Ba2Mg2ScBi4 (C2/m)

The starting structure is a calculated one from the Alexandria database (agm004564546).

Method
The geometry is from r2SCAN (our DFT code, 500 eV cutoff) under symmetry constraints. Values from PBEsol (our DFT code) and the machine-learned potential MACE-MPA-0 follow a separate relaxation.

Computing times, on virtual CPUs of a shared AMD EPYC server
Method | k-points | One run
r2SCAN (our DFT code) | 7×7×4 | 87 s on 2 CPUs
r2SCAN (VASP) | 7×7×4 | not given
PBEsol (our DFT code) | 7×7×4 | 96 s on 1 CPU
mBEEF (VASP) | 7×7×4 | not given
r2SCAN+SOC (our DFT code) | 7×7×4 | 3.3 min on 4 CPUs
HSE06 (our DFT code) | 7×7×4 | 68 s on 8 CPUs
MACE-MPA-0 | n/a | under 1 s on 1 CPU
One run is the wall time to compute the 9-atom cell from scratch, at fixed geometry with those k-points, plus any analysis of its bands, orbitals and charges, which differs between methods.

The density of states is a broadened average over interpolated bands, and can be 20% or more from the value at the Fermi level itself.

Structure
data_Ba2Mg2ScBi4
_symmetry_space_group_name_H-M 'C2/m'
_symmetry_Int_Tables_number 12
_cell_length_a 16.817
_cell_length_b 4.796
_cell_length_c 7.811
_cell_angle_alpha 90
_cell_angle_beta 109.05
_cell_angle_gamma 90
loop_
_atom_site_label
_atom_site_fract_x
_atom_site_fract_y
_atom_site_fract_z
Mg1 0.3286 0 0.0098
Sc1 0 0 0
Ba1 0.1341 0 0.5857
Bi1 0.2002 0 0.2033
Bi2 0.4998 0 0.2532

Stability
At 0 K, PBEsol finds no imaginary vibration at the zone centre.

Properties
Formation energy (eV/atom): r2SCAN gives −0.843, PBEsol gives −0.715, MACE-MPA-0 gives −0.675
Volume per atom (Å³): r2SCAN gives 33.08, PBEsol gives 31.58, MACE-MPA-0 gives 33.52
Bulk modulus (GPa): PBEsol gives 36, MACE-MPA-0 gives 35
Density of states at E_F (states/eV per atom): r2SCAN gives 0.22, PBEsol gives 0.23
Shear modulus (GPa): PBEsol gives 17, MACE-MPA-0 gives 16
Debye temperature from elasticity (K): PBEsol gives 164, MACE-MPA-0 gives 161
Highest phonon at Γ (cm⁻¹): PBEsol gives 250, MACE-MPA-0 gives 236

It has no band gap in r2SCAN, and the states at the Fermi level are mainly Bi p. It has none in HSE06 either.